Relaxed structures: VN

Films of VN with (10-10) faces were cut to different thicknesses. Each has the bulk's composition, and bare surfaces. The in-plane lattice was held at the bulk's, and all atoms relaxed.

VN (P63/mmc), relaxed in RPBE (SIESTA):
{"group": "P6_3/mmc", "cell": {"a": 2.78, "c": 5.331}, "sites": [["N", "2d", "1/3", "2/3", 0.75], ["V", "2a", 0, 0, 0]]}

The (10-10) surface of VN (P63/mmc), 4.8 Å film, relaxed in PBE (VASP):
8
Lattice="2.7538 0 0 0 5.3026 0 0 0 16.97" pbc="T T F"
N 0 3.977 6.67
V 1.377 2.752 7.366
V 1.377 5.202 7.366
N 0 1.326 7.994
N 1.377 3.977 8.976
V 0 0.101 9.604
V 0 2.55 9.604
N 1.377 1.326 10.3

The (10-10) surface of VN (P63/mmc), 4.8 Å film, relaxed in RPBE (SIESTA):
8
Lattice="2.7799 0 0 0 5.3306 0 0 0 16.97" pbc="T T F"
N 0 3.998 6.652
V 1.39 2.771 7.358
V 1.39 5.225 7.358
N 0 1.333 7.978
N 1.39 3.998 8.992
V 0 0.106 9.612
V 0 2.56 9.612
N 1.39 1.333 10.318

The (10-10) surface of VN (P63/mmc), 7.1 Å film, relaxed in PBE (VASP):
12
Lattice="2.7538 0 0 0 5.3026 0 0 0 19.3521" pbc="T T F"
N 0 3.977 6.678
V 1.377 2.733 7.345
V 1.377 5.221 7.345
N 0 1.326 8.005
N 1.377 3.977 8.895
V 0 0 9.676
V 0 2.651 9.676
N 1.377 1.326 10.457
N 0 3.977 11.347
V 1.377 0.082 12.007
V 1.377 2.569 12.007
N 0 1.326 12.674

The (10-10) surface of VN (P63/mmc), 7.1 Å film, relaxed in RPBE (SIESTA):
12
Lattice="2.7799 0 0 0 5.3306 0 0 0 19.3521" pbc="T T F"
N 0 3.998 6.649
V 1.39 2.753 7.332
V 1.39 5.243 7.332
N 0 1.333 7.979
N 1.39 3.998 8.896
V 0 0 9.676
V 0 2.665 9.676
N 1.39 1.333 10.456
N 0 3.998 11.373
V 1.39 0.087 12.02
V 1.39 2.578 12.02
N 0 1.333 12.703

The (10-10) surface of VN (P63/mmc), 9.5 Å film, relaxed in PBE (VASP):
16
Lattice="2.7538 0 0 0 5.3026 0 0 0 21.7341" pbc="T T F"
N 0 3.977 6.675
V 1.377 2.736 7.35
V 1.377 5.218 7.35
N 0 1.326 7.987
N 1.377 3.977 8.894
V 0 0.016 9.666
V 0 2.636 9.666
N 1.377 1.326 10.478
N 0 3.977 11.256
V 1.377 2.667 12.068
V 1.377 5.287 12.068
N 0 1.326 12.84
N 1.377 3.977 13.747
V 0 0.084 14.384
V 0 2.567 14.384
N 1.377 1.326 15.059

The (10-10) surface of VN (P63/mmc), 9.5 Å film, relaxed in RPBE (SIESTA):
16
Lattice="2.7799 0 0 0 5.3306 0 0 0 21.7341" pbc="T T F"
N 0 3.998 6.632
V 1.39 2.755 7.328
V 1.39 5.24 7.328
N 0 1.333 7.946
N 1.39 3.998 8.881
V 0 0.015 9.657
V 0 2.65 9.657
N 1.39 1.333 10.471
N 0 3.998 11.264
V 1.39 2.681 12.077
V 1.39 5.315 12.077
N 0 1.333 12.853
N 1.39 3.998 13.788
V 0 0.09 14.406
V 0 2.575 14.406
N 1.39 1.333 15.102
